Al8Si (I4/mmm)

The starting structure is a calculated one from the Alexandria database (agm003266736).

Method
r2SCAN: meta-GGA DFT (VASP), gave the structure
PBEsol: plane-wave DFT (VASP), relaxed for itself
PET-MAD-S 1.6: machine-learned potential, relaxed for itself

Computing times, on virtual CPUs of a shared AMD EPYC server
Method | k-points | One run
r2SCAN (VASP) | 8×8×8 | not given
r2SCAN (GPAW) | 8×8×8 | 2.8 min on 2 CPUs
PBEsol (VASP) | 8×8×8 | not given
rSCAN (GPAW) | 8×8×8 | 3.9 min on 2 CPUs
OFR2 (VASP) | 8×8×8 | not given
HSE06 (VASP) | 8×8×8 | not given
PET-MAD-S 1.6 | n/a | under 1 s on 1 CPU
One run is the wall time to compute the 9-atom cell from scratch, at fixed geometry with those k-points, plus any analysis of its bands, orbitals and charges, which differs between methods. HSE06 (VASP) takes its exact exchange from every second k-point along each axis.

The density of states is a broadened average over interpolated bands, and can be 20% or more from the value at the Fermi level itself.

Structure
data_Al8Si
_symmetry_space_group_name_H-M 'I4/mmm'
_symmetry_Int_Tables_number 139
_cell_length_a 8.519
_cell_length_b 8.519
_cell_length_c 3.873
_cell_angle_alpha 90
_cell_angle_beta 90
_cell_angle_gamma 90
loop_
_atom_site_label
_atom_site_fract_x
_atom_site_fract_y
_atom_site_fract_z
Al1 0.3342 0.3342 0
Al2 0 0.3331 0
Si1 0 0 0

Properties
Property | r2SCAN | PBEsol | PET-MAD-S 1.6
Formation energy (eV/atom) | 0.065 | 0.027 | 0.071
Volume per atom (Å³) | 15.62 | 15.94 | 15.68
Bulk modulus (GPa) | n/a | 83 | 88
Density of states at E_F (states/eV per atom) | 0.38 | 0.40 | n/a
Highest phonon at Γ (cm⁻¹) | n/a | 293 | 299

It has no band gap in r2SCAN, and the states at the Fermi level are mainly Al p and Al s. It has none in HSE06 either.

Stability
At 0 K, PET-MAD-S 1.6 finds no imaginary vibration in a supercell of 72 atoms. In r2SCAN it is unstable against its elements.